Trigonal CsRbO from first principles

The starting structure is a calculated one from the Open Quantum Materials Database.

GPAW relaxed the cell in PBEsol, with GPAW's PBE PAW data sets, plane waves to 800 eV, Gaussian smearing of 0.02 eV. That geometry also served for the hybrid HSE06 (VASP). A copy was also relaxed with the machine-learned potential SevenNet-l3i5 and r2SCAN (VASP).

Computing times, on virtual CPUs of a shared Intel Xeon server
Method | k-points | One run
PBEsol (GPAW) | 8×8×8 | 3.2 min on 2 CPUs
r2SCAN (VASP) | 8×8×8 | not given
MGGAC (VASP) | 8×8×8 | not given
HSE06 (VASP) | 4×4×4 | not given
SevenNet-l3i5 | n/a | under 1 s on 1 CPU
One run is the wall time to compute the 3-atom cell from scratch, at fixed geometry with those k-points, plus any analysis of its bands, orbitals and charges, which differs between methods.

Property | Method and value
Band gap (eV) | PBEsol gives 0.69, HSE06 gives 1.68, r2SCAN gives 1.24
Formation energy (eV/atom) | PBEsol gives −1.008, SevenNet-l3i5 gives −0.971, r2SCAN gives −1.096
Volume per atom (Å³) | PBEsol gives 32.45, SevenNet-l3i5 gives 37.26, r2SCAN gives 31.57
Bulk modulus (GPa) | SevenNet-l3i5 gives 5, r2SCAN gives 9
Harmonic-mean electron mass (m_e) | r2SCAN gives 0.379
Shear modulus (GPa) | SevenNet-l3i5 gives 2, r2SCAN gives 5
Highest TO phonon at Γ (cm⁻¹) | SevenNet-l3i5 gives 233, r2SCAN gives 257

In PBEsol the gap is indirect; the valence edge is mainly O p. Local-orbital LDA in the program SIESTA disagrees on the volume per atom, giving 27.82 Å³.

At 0 K, PBEsol in the program VASP finds no imaginary vibration at the zone centre.

{"space_group": "R3m (No. 160, hexagonal axes)", "abc_angstrom": [4.139, 4.139, 19.688], "angles": [90, 90, 120], "sites": [["O", "3a", 0, 0, 0.7466], ["Rb", "3a", 0, 0, 0.4806], ["Cs", "3a", 0, 0, 0.0047]]}

Cs has 3 O at 2.81 Å; Rb has 3 O at 2.73 Å.